Relaxed structures: Sr2Ga3

In Sr2Ga3, a fraction x of the Ga atoms was replaced by Al. Every composition used one cell of 10 atoms with 6 of these sites, and the atoms and the lattice relaxed.

Sr2Ga3 (Cmcm), relaxed in PBEsol (our DFT code):
{"group": "Cmcm", "cell": {"a": 4.712, "b": 26.74, "c": 4.296}, "sites": [["Ga", "4c", 0, 0.334, 0.25], ["Ga", "4c", 0, 0.3841, 0.75], ["Ga", "4c", 0, 0.4767, 0.75], ["Sr", "4c", 0, 0.0692, 0.75], ["Sr", "4c", 0, 0.2015, 0.25]]}

Sr2Ga3 (Cmcm), relaxed in SG4 (VASP):
{"group": "Cmcm", "cell": {"a": 4.713, "b": 26.817, "c": 4.302}, "sites": [["Ga", "4c", 0, 0.3344, 0.25], ["Ga", "4c", 0, 0.3843, 0.75], ["Ga", "4c", 0, 0.4768, 0.75], ["Sr", "4c", 0, 0.0691, 0.75], ["Sr", "4c", 0, 0.2016, 0.25]]}

Sr2Ga3 (Cmcm), relaxed in r2SCAN+SOC (our DFT code):
{"group": "Cmcm", "cell": {"a": 4.795, "b": 26.892, "c": 4.322}, "sites": [["Ga", "4c", 0, 0.3345, 0.75], ["Ga", "4c", 0, 0.3842, 0.25], ["Ga", "4c", 0, 0.4768, 0.25], ["Sr", "4c", 0, 0.0691, 0.25], ["Sr", "4c", 0, 0.2011, 0.75]]}

Sr2Ga3 (Cmcm), relaxed in HSE06 (our DFT code):
{"group": "Cmcm", "cell": {"a": 4.792, "b": 27.251, "c": 4.349}, "sites": [["Ga", "4c", 0, 0.3349, 0.25], ["Ga", "4c", 0, 0.3847, 0.75], ["Ga", "4c", 0, 0.4765, 0.75], ["Sr", "4c", 0, 0.0688, 0.75], ["Sr", "4c", 0, 0.2014, 0.25]]}

Sr4AlGa5 (Amm2), relaxed in PBEsol (our DFT code):
{"group": "Amm2", "cell": {"a": 4.311, "b": 4.737, "c": 26.808}, "sites": [["Al", "2a", 0, 0, 0.616], ["Ga", "2a", 0, 0, 0.3342], ["Ga", "2a", 0, 0, 0.5222], ["Ga", "2b", 0.5, 0, 0.3837], ["Ga", "2b", 0.5, 0, 0.4762], ["Ga", "2b", 0.5, 0, 0.6671], ["Sr", "2a", 0, 0, 0.2031], ["Sr", "2a", 0, 0, 0.9305], ["Sr", "2b", 0.5, 0, 0.068], ["Sr", "2b", 0.5, 0, 0.7989]]}

Sr4AlGa5 (Amm2), relaxed in SG4 (VASP):
{"group": "Amm2", "cell": {"a": 4.317, "b": 4.737, "c": 26.887}, "sites": [["Al", "2a", 0, 0, 0.6158], ["Ga", "2a", 0, 0, 0.3347], ["Ga", "2a", 0, 0, 0.5222], ["Ga", "2b", 0.5, 0, 0.384], ["Ga", "2b", 0.5, 0, 0.4763], ["Ga", "2b", 0.5, 0, 0.6666], ["Sr", "2a", 0, 0, 0.2031], ["Sr", "2a", 0, 0, 0.9306], ["Sr", "2b", 0.5, 0, 0.068], ["Sr", "2b", 0.5, 0, 0.7988]]}

Sr4AlGa5 (Amm2), relaxed in HSE06 (our DFT code):
{"group": "Amm2", "cell": {"a": 4.364, "b": 4.816, "c": 27.279}, "sites": [["Al", "2a", 0, 0, 0.6156], ["Ga", "2a", 0, 0, 0.335], ["Ga", "2a", 0, 0, 0.5226], ["Ga", "2b", 0.5, 0, 0.3844], ["Ga", "2b", 0.5, 0, 0.4762], ["Ga", "2b", 0.5, 0, 0.6658], ["Sr", "2a", 0, 0, 0.2026], ["Sr", "2a", 0, 0, 0.9309], ["Sr", "2b", 0.5, 0, 0.068], ["Sr", "2b", 0.5, 0, 0.7989]]}

Sr4Al3Ga3 (Amm2), relaxed in PBEsol (our DFT code):
{"group": "Amm2", "cell": {"a": 4.367, "b": 4.747, "c": 27.195}, "sites": [["Al", "2a", 0, 0, 0.3358], ["Al", "2a", 0, 0, 0.5231], ["Al", "2b", 0.5, 0, 0.664], ["Ga", "2a", 0, 0, 0.6156], ["Ga", "2b", 0.5, 0, 0.3853], ["Ga", "2b", 0.5, 0, 0.4763], ["Sr", "2a", 0, 0, 0.2014], ["Sr", "2a", 0, 0, 0.9309], ["Sr", "2b", 0.5, 0, 0.0691], ["Sr", "2b", 0.5, 0, 0.7986]]}

Sr4Al3Ga3 (Amm2), relaxed in SG4 (VASP):
{"group": "Amm2", "cell": {"a": 4.371, "b": 4.75, "c": 27.247}, "sites": [["Al", "2a", 0, 0, 0.3361], ["Al", "2a", 0, 0, 0.5231], ["Al", "2b", 0.5, 0, 0.6637], ["Ga", "2a", 0, 0, 0.6154], ["Ga", "2b", 0.5, 0, 0.3853], ["Ga", "2b", 0.5, 0, 0.4764], ["Sr", "2a", 0, 0, 0.2015], ["Sr", "2a", 0, 0, 0.931], ["Sr", "2b", 0.5, 0, 0.069], ["Sr", "2b", 0.5, 0, 0.7985]]}

Sr4Al3Ga3 (Amm2), relaxed in r2SCAN+SOC (our DFT code):
{"group": "Amm2", "cell": {"a": 4.395, "b": 4.842, "c": 27.384}, "sites": [["Al", "2a", 0, 0, 0.3365], ["Al", "2a", 0, 0, 0.523], ["Al", "2b", 0.5, 0, 0.6633], ["Ga", "2a", 0, 0, 0.6153], ["Ga", "2b", 0.5, 0, 0.3855], ["Ga", "2b", 0.5, 0, 0.4764], ["Sr", "2a", 0, 0, 0.2008], ["Sr", "2a", 0, 0, 0.9311], ["Sr", "2b", 0.5, 0, 0.0689], ["Sr", "2b", 0.5, 0, 0.7992]]}

Sr4Al3Ga3 (Amm2), relaxed in HSE06 (our DFT code):
{"group": "Amm2", "cell": {"a": 4.408, "b": 4.826, "c": 27.616}, "sites": [["Al", "2a", 0, 0, 0.3366], ["Al", "2a", 0, 0, 0.5232], ["Al", "2b", 0.5, 0, 0.6633], ["Ga", "2a", 0, 0, 0.615], ["Ga", "2b", 0.5, 0, 0.3856], ["Ga", "2b", 0.5, 0, 0.4763], ["Sr", "2a", 0, 0, 0.2013], ["Sr", "2a", 0, 0, 0.9312], ["Sr", "2b", 0.5, 0, 0.0689], ["Sr", "2b", 0.5, 0, 0.7986]]}

Sr4Al5Ga (Amm2), relaxed in PBEsol (our DFT code):
{"group": "Amm2", "cell": {"a": 4.427, "b": 4.762, "c": 27.492}, "sites": [["Al", "2a", 0, 0, 0.3345], ["Al", "2a", 0, 0, 0.6145], ["Al", "2b", 0.5, 0, 0.3843], ["Al", "2b", 0.5, 0, 0.4783], ["Al", "2b", 0.5, 0, 0.6655], ["Ga", "2a", 0, 0, 0.523], ["Sr", "2a", 0, 0, 0.2022], ["Sr", "2a", 0, 0, 0.9316], ["Sr", "2b", 0.5, 0, 0.0687], ["Sr", "2b", 0.5, 0, 0.7975]]}

Sr4Al5Ga (Amm2), relaxed in SG4 (VASP):
{"group": "Amm2", "cell": {"a": 4.432, "b": 4.757, "c": 27.556}, "sites": [["Al", "2a", 0, 0, 0.3349], ["Al", "2a", 0, 0, 0.6143], ["Al", "2b", 0.5, 0, 0.3845], ["Al", "2b", 0.5, 0, 0.4783], ["Al", "2b", 0.5, 0, 0.6651], ["Ga", "2a", 0, 0, 0.5229], ["Sr", "2a", 0, 0, 0.2023], ["Sr", "2a", 0, 0, 0.9317], ["Sr", "2b", 0.5, 0, 0.0686], ["Sr", "2b", 0.5, 0, 0.7975]]}

Sr4Al5Ga (Amm2), relaxed in HSE06 (our DFT code):
{"group": "Amm2", "cell": {"a": 4.473, "b": 4.843, "c": 27.779}, "sites": [["Al", "2a", 0, 0, 0.3845], ["Al", "2a", 0, 0, 0.4781], ["Al", "2a", 0, 0, 0.6642], ["Al", "2b", 0.5, 0, 0.3357], ["Al", "2b", 0.5, 0, 0.6145], ["Ga", "2b", 0.5, 0, 0.5229], ["Sr", "2a", 0, 0, 0.0685], ["Sr", "2a", 0, 0, 0.7979], ["Sr", "2b", 0.5, 0, 0.202], ["Sr", "2b", 0.5, 0, 0.9317]]}

Sr2Al3 (Cmcm), unstable to distortion according to a learned potential, relaxed in PBEsol (our DFT code):
{"group": "Cmcm", "cell": {"a": 4.295, "b": 28.61, "c": 4.594}, "sites": [["Al", "4c", 0, 0.3352, 0.25], ["Al", "4c", 0, 0.3843, 0.75], ["Al", "4c", 0, 0.4767, 0.75], ["Sr", "4c", 0, 0.0697, 0.75], ["Sr", "4c", 0, 0.2051, 0.25]]}

Sr2Al3 (Cmcm), unstable to distortion according to a learned potential, relaxed in SG4 (VASP):
{"group": "Cmcm", "cell": {"a": 4.277, "b": 28.698, "c": 4.603}, "sites": [["Al", "4c", 0, 0.3357, 0.75], ["Al", "4c", 0, 0.3845, 0.25], ["Al", "4c", 0, 0.4768, 0.25], ["Sr", "4c", 0, 0.0695, 0.25], ["Sr", "4c", 0, 0.2051, 0.75]]}

Sr2Al3 (Cmcm), unstable to distortion according to a learned potential, relaxed in HSE06 (our DFT code):
{"group": "Cmcm", "cell": {"a": 4.48, "b": 28.724, "c": 4.593}, "sites": [["Al", "4c", 0, 0.3356, 0.75], ["Al", "4c", 0, 0.3847, 0.25], ["Al", "4c", 0, 0.4768, 0.25], ["Sr", "4c", 0, 0.0695, 0.25], ["Sr", "4c", 0, 0.204, 0.75]]}
